CaPdSnGe (Cmc21)

CaPdSnGe was built from CaPdSn2 (Cmcm) by replacing 50% of the Sn by Ge in an ordered pattern.

How was it computed?
Structure relaxed by r2SCAN in the program VASP. Relaxed separately: PBEsol (GPAW) and the machine-learned potential PET-MAD-S 1.6.

Computing times, on virtual CPUs of a shared Intel Xeon server
Method | k-points | One run
r2SCAN (VASP) | 10×10×6 | not given
r2SCAN (GPAW) | 10×10×6 | 8.4 min on 8 CPUs
PBEsol (GPAW) | 10×10×6 | 1.9 min on 8 CPUs
PET-MAD-S 1.6 | n/a | under 1 s on 1 CPU
One run is the wall time to compute the 8-atom cell from scratch, at fixed geometry with those k-points, plus any analysis of its bands, orbitals and charges, which differs between methods.

The density of states is a broadened average over interpolated bands, and can be 20% or more from the value at the Fermi level itself.

Where are the atoms?
The crystal is orthorhombic, Cmc21 (No. 36), with a = 4.406 Å, b = 10.993 Å, c = 7.032 Å. Its sites are Ca 4a (0, 0.0796, 0.730); Pd 4a (0, 0.1973, 0.264); Ge 4a (0, 0.6484, 0.455); Sn 4a (0, 0.6290, 0.052).

What is known of its stability?
At 0 K, PET-MAD-S 1.6 finds no imaginary vibration in a supercell of 64 atoms. Its r2SCAN energy of mixing from CaPdSn2 and CaPdGe2 in the Cmcm structure is +17 meV/atom.

What does the calculation predict?
Property | r2SCAN | PBEsol | PET-MAD-S 1.6
Formation energy (eV/atom) | −0.640 | −0.680 | −0.638
Volume per atom (Å³) | 21.29 | 20.69 | 21.01
Bulk modulus (GPa) | n/a | n/a | 66
Density of states within 0.4 eV of E_F (states/eV per atom) | 0.33 | 0.36 | n/a

It has no band gap in r2SCAN.